Relaxed structures: CsRbO2Cl

Films of CsRbO2Cl with (010) faces were cut to different thicknesses. Each has the bulk's composition, and bare surfaces. Indices refer to the conventional cell of the ordered crystal (Cm). The in-plane lattice was held at the bulk's, and all atoms relaxed.

CsRbO2Cl (Cm), relaxed in PBEsol:
{"group": "Cm", "cell": {"a": 7.653, "b": 4.861, "c": 7.972, "beta": 106.57}, "sites": [["Cl", "2a", 0.2295, 0.5, 0.2771], ["Cs", "2a", 0.498, 0.5, 0.001], ["O", "4b", 0.2224, 0.137, 0.7501], ["Rb", "2a", 0.4534, 0, 0.5224]]}

CsRbO2Cl (Cm), relaxed in r2SCAN+D3(BJ):
{"group": "Cm", "cell": {"a": 7.673, "b": 4.864, "c": 8.039, "beta": 106.55}, "sites": [["Cl", "2a", 0.2304, 0.5, 0.2797], ["Cs", "2a", 0.4989, 0.5, 0.0006], ["O", "4b", 0.2218, 0.1372, 0.7482], ["Rb", "2a", 0.4528, 0, 0.5241]]}

The (010) surface of CsRbO2Cl (Cm), 4.9 Å film, relaxed in r2SCAN:
10
Lattice="8.0731 0.0035 0 -2.2073 7.4042 0 0 0 16.7627" pbc="T T F"
O 1.717 2.408 7.016
Cs 6.897 3.531 7.013
Cl 4.175 5.879 7.189
Rb 3.673 0.312 7.551
O 1.192 1.758 8.057
O 0.089 5.46 8.706
Rb 2.57 4.014 9.212
Cl 5.279 2.177 9.573
O 0.613 6.11 9.746
Cs 5.794 7.233 9.75

The (010) surface of CsRbO2Cl (Cm), 4.9 Å film, relaxed in PBEsol:
10
Lattice="7.9719 0.0002 0 -2.1826 7.335 0 0 0 16.7627" pbc="T T F"
O 1.686 2.393 7.026
Cs 6.8 3.515 7.053
Cl 4.13 5.805 7.221
Rb 3.638 0.297 7.557
O 1.175 1.738 8.069
O 0.083 5.406 8.694
Rb 2.546 3.964 9.205
Cl 5.221 2.138 9.542
O 0.594 6.061 9.736
Cs 5.709 7.183 9.71

The (010) surface of CsRbO2Cl (Cm), 4.9 Å film, relaxed in r2SCAN+D3(BJ):
10
Lattice="8.0384 0.0063 0 -2.1952 7.3513 0 0 0 16.7627" pbc="T T F"
O 1.713 2.396 7.008
Cs 6.864 3.506 7.001
Cl 4.164 5.84 7.184
Rb 3.66 0.308 7.543
O 1.183 1.745 8.047
O 0.085 5.421 8.715
Rb 2.562 3.984 9.22
Cl 5.262 2.164 9.579
O 0.615 6.071 9.754
Cs 5.767 7.182 9.762

The (010) surface of CsRbO2Cl (Cm), 7.3 Å film, relaxed in r2SCAN:
15
Lattice="8.0731 0.0035 0 -2.2073 7.4042 0 0 0 19.1936" pbc="T T F"
Cl 4.062 5.757 7.003
Cs -0.936 3.791 7.203
O 1.041 1.478 7.391
Rb 3.719 0.445 7.458
O 1.534 2.237 8.351
O 0.348 5.772 8.914
Cl 5.369 2.192 9.597
Rb 2.802 4.339 9.597
Cs 5.797 7.268 9.597
O 0.348 5.772 10.28
O 1.534 2.237 10.842
Rb 3.719 0.445 11.736
O 1.041 1.478 11.802
Cs -0.936 3.791 11.991
Cl 4.062 5.757 12.19

The (010) surface of CsRbO2Cl (Cm), 7.3 Å film, relaxed in PBEsol:
15
Lattice="7.9719 0.0002 0 -2.1826 7.335 0 0 0 19.1936" pbc="T T F"
Cl 4.043 5.715 7.056
Cs -0.96 3.756 7.249
O 1.025 1.48 7.386
Rb 3.685 0.409 7.474
O 1.504 2.235 8.354
O 0.329 5.694 8.914
Cl 5.294 2.144 9.597
Rb 2.782 4.294 9.597
Cs 5.739 7.231 9.597
O 0.329 5.694 10.28
O 1.504 2.235 10.84
Rb 3.685 0.409 11.719
O 1.025 1.48 11.808
Cs -0.96 3.756 11.945
Cl 4.043 5.715 12.137

The (010) surface of CsRbO2Cl (Cm), 7.3 Å film, relaxed in r2SCAN+D3(BJ):
15
Lattice="8.0384 0.0063 0 -2.1952 7.3513 0 0 0 19.1936" pbc="T T F"
Cl 4.045 5.71 6.998
Cs -0.936 3.773 7.187
Rb 3.711 0.452 7.45
O 1.03 1.458 7.374
O 1.526 2.221 8.331
O 0.354 5.734 8.914
Cl 5.355 2.187 9.597
Rb 2.792 4.301 9.597
Cs 5.771 7.217 9.597
O 0.354 5.734 10.28
O 1.526 2.221 10.863
Rb 3.711 0.452 11.744
O 1.03 1.458 11.819
Cs -0.936 3.773 12.006
Cl 4.045 5.71 12.195

The (010) surface of CsRbO2Cl (Cm), 9.7 Å film, relaxed in r2SCAN:
20
Lattice="8.0731 0.0035 0 -2.2073 7.4042 0 0 0 21.6245" pbc="T T F"
Cs 6.934 3.741 7.117
O 1.029 1.492 7.178
Cl 4.168 5.872 7.286
Rb 3.61 0.132 7.696
O 1.535 2.34 8.044
O 0.073 5.344 9.145
Cl 5.295 2.095 9.509
Rb 2.769 4.176 9.636
Cs 0.095 0.169 9.788
O 0.624 6.111 10.107
O 1.728 2.409 11.517
Cs -1.009 3.871 11.837
Rb 3.873 0.474 11.988
Cl 4.192 5.797 12.115
O 1.177 1.642 12.48
O 0.432 6.042 13.58
Rb 2.506 3.834 13.928
Cl 5.271 2.17 14.339
O -0.075 5.195 14.447
Cs 8.037 0.039 14.507

The (010) surface of CsRbO2Cl (Cm), 9.7 Å film, relaxed in PBEsol:
20
Lattice="7.9719 0.0002 0 -2.1826 7.335 0 0 0 21.6245" pbc="T T F"
O 1.004 1.486 7.227
Cs 6.828 3.716 7.183
Cl 4.121 5.807 7.34
Rb 3.586 0.124 7.729
O 1.502 2.335 8.094
O 0.065 5.285 9.147
Cl 5.244 2.067 9.522
Rb 2.742 4.128 9.658
Cs 0.088 0.162 9.79
O 0.613 6.055 10.106
O 1.704 2.388 11.518
Cs -1.004 3.829 11.835
Rb 3.834 0.46 11.967
Cl 4.153 5.735 12.102
O 1.156 1.617 12.477
O 0.41 6.002 13.53
Rb 2.494 3.791 13.896
Cl 5.212 2.139 14.285
Cs 7.92 0.049 14.441
O -0.087 5.153 14.397

The (010) surface of CsRbO2Cl (Cm), 9.7 Å film, relaxed in r2SCAN+D3(BJ):
20
Lattice="8.0384 0.0063 0 -2.1952 7.3513 0 0 0 21.6245" pbc="T T F"
Cs 6.899 3.715 7.112
O 1.02 1.474 7.171
Cl 4.157 5.84 7.29
Rb 3.591 0.13 7.696
O 1.534 2.328 8.028
O 0.074 5.3 9.146
Cl 5.272 2.081 9.514
Rb 2.762 4.151 9.638
Cs 0.098 0.172 9.793
O 0.624 6.07 10.109
O 1.722 2.394 11.516
Cs -1 3.848 11.832
Rb 3.859 0.475 11.986
Cl 4.175 5.757 12.111
O 1.171 1.624 12.478
O 0.436 6.004 13.596
Rb 2.494 3.805 13.929
Cl 5.255 2.164 14.335
Cs 7.997 0.039 14.513
O -0.077 5.15 14.453
